Ga7Sn3 (C2/m)

This crystal was built from In7Sn3 (C2/m) by replacing In by Pb, then replacing Pb by Ga.

The DFT code relaxed the cell in PBEsol, with the DFT code's soft PAW datasets, plane waves to 420 eV, Gaussian smearing of 0.1 eV. A copy was also relaxed with the hybrid HSE06 and the machine-learned potential PET-OMat-S.

Computing times, on virtual CPUs of a shared AMD EPYC server
Method | k-points | One run
PBEsol | 7×7×5 | 52 s on 1 CPU
HSE06 | 7×7×5 | 70 s on 8 CPUs
PET-OMat-S | n/a | under 1 s on 1 CPU
One run is the wall time to compute the 10-atom cell from scratch, at fixed geometry with those k-points, plus any analysis of its bands, orbitals and charges, which differs between methods.

PBEsol: This metal's shear constants change too much with the k-mesh or smearing to give. HSE06 tends to make a metal's bands too wide and its moments too large, so a GGA is often nearer to measurement. The density of states is a broadened average over interpolated bands, and can be 20% or more from the value at the Fermi level itself.

data_Ga7Sn3
_symmetry_space_group_name_H-M 'C2/m'
_symmetry_Int_Tables_number 12
_cell_length_a 16.029
_cell_length_b 4.483
_cell_length_c 6.209
_cell_angle_alpha 90
_cell_angle_beta 111.95
_cell_angle_gamma 90
loop_
_atom_site_label
_atom_site_fract_x
_atom_site_fract_y
_atom_site_fract_z
Ga1 0 0 0
Ga2 0.195 0 0.5888
Ga3 0.6031 0 0.3095
Ga4 0.4105 0 0.1777
Sn1 0 0 0.5
Sn2 0.2048 0 0.117

Formation energy (eV/atom): PBEsol gives 0.030, HSE06 gives 0.108, PET-OMat-S gives 0.034
Volume per atom (Å³): PBEsol gives 20.69, HSE06 gives 21.47, PET-OMat-S gives 22.22
Bulk modulus (GPa): PBEsol gives 55
Density of states at E_F (states/eV per atom): PBEsol gives 0.38, HSE06 gives 0.34

It has no band gap in PBEsol, and the states at the Fermi level are mainly Ga p and Sn p. It has none in HSE06 either. With 10×10×7 k-points in place of 7×7×5, PBEsol gives a density of states at E_F of 0.45 states/eV per atom. r2SCAN in a DFT program has no result, as its relaxation didn't settle in 14 steps.

At 0 K, PBEsol finds a vibration that is very soft or unstable. In PBEsol it is unstable against its elements.